Relaxed structures: Pt5InBi

One point defect at a time was put into Pt5InBi: Pt vacancy (12-fold site); Pt-on-Bi antisite. The perfect cell has 28 atoms. Its lattice was held, and the atoms relaxed.

Pt5InBi (P4/mmm), relaxed in r2SCAN:
{"group": "P4/mmm", "cell": {"a": 4.022, "c": 7.862}, "sites": [["Bi", "1b", 0, 0, 0.5], ["In", "1c", 0.5, 0.5, 0], ["Pt", "1a", 0, 0, 0], ["Pt", "4i", 0, 0.5, 0.2525]]}

Pt5InBi (P4/mmm), relaxed in PBEsol:
{"group": "P4/mmm", "cell": {"a": 3.988, "c": 7.875}, "sites": [["Bi", "1b", 0, 0, 0.5], ["In", "1c", 0.5, 0.5, 0], ["Pt", "1a", 0, 0, 0], ["Pt", "4i", 0, 0.5, 0.252]]}

A neutral Pt vacancy (12-fold site) in Pt5InBi (P4/mmm), 28-atom cell, relaxed in r2SCAN:
{"group": "I4/mmm", "cell": {"a": 8.045, "c": 15.725}, "sites": [["Bi", "4d", 0, 0.5, 0.25], ["Bi", "4e", 0, 0, 0.2494], ["In", "8h", 0.2421, 0.2421, 0], ["Pt", "2b", 0, 0, 0.5], ["Pt", "4c", 0, 0.5, 0], ["Pt", "16n", 0, 0.248, 0.1247], ["Pt", "16n", 0, 0.2501, 0.3748]]}

A neutral Pt vacancy (12-fold site) in Pt5InBi (P4/mmm), 28-atom cell, relaxed in PBEsol:
{"group": "I4/mmm", "cell": {"a": 7.976, "c": 15.751}, "sites": [["Bi", "4d", 0, 0.5, 0.25], ["Bi", "4e", 0, 0, 0.2497], ["In", "8h", 0.2412, 0.2412, 0], ["Pt", "2b", 0, 0, 0.5], ["Pt", "4c", 0, 0.5, 0], ["Pt", "16n", 0, 0.2484, 0.1249], ["Pt", "16n", 0, 0.25, 0.3754]]}

A neutral Pt-on-Bi antisite in Pt5InBi (P4/mmm), 28-atom cell, relaxed in r2SCAN:
{"group": "I4/mmm", "cell": {"a": 8.045, "c": 15.725}, "sites": [["Bi", "2b", 0, 0, 0.5], ["Bi", "4c", 0, 0.5, 0], ["In", "8f", 0.25, 0.25, 0.25], ["Pt", "2a", 0, 0, 0], ["Pt", "4d", 0, 0.5, 0.25], ["Pt", "4e", 0, 0, 0.2497], ["Pt", "16n", 0, 0.2449, 0.1207], ["Pt", "16n", 0, 0.2507, 0.3756]]}

A neutral Pt-on-Bi antisite in Pt5InBi (P4/mmm), 28-atom cell, relaxed in PBEsol:
{"group": "I4/mmm", "cell": {"a": 7.976, "c": 15.751}, "sites": [["Bi", "2b", 0, 0, 0.5], ["Bi", "4c", 0, 0.5, 0], ["In", "8f", 0.25, 0.25, 0.25], ["Pt", "2a", 0, 0, 0], ["Pt", "4d", 0, 0.5, 0.25], ["Pt", "4e", 0, 0, 0.2496], ["Pt", "16n", 0, 0.245, 0.1207], ["Pt", "16n", 0, 0.2507, 0.3753]]}
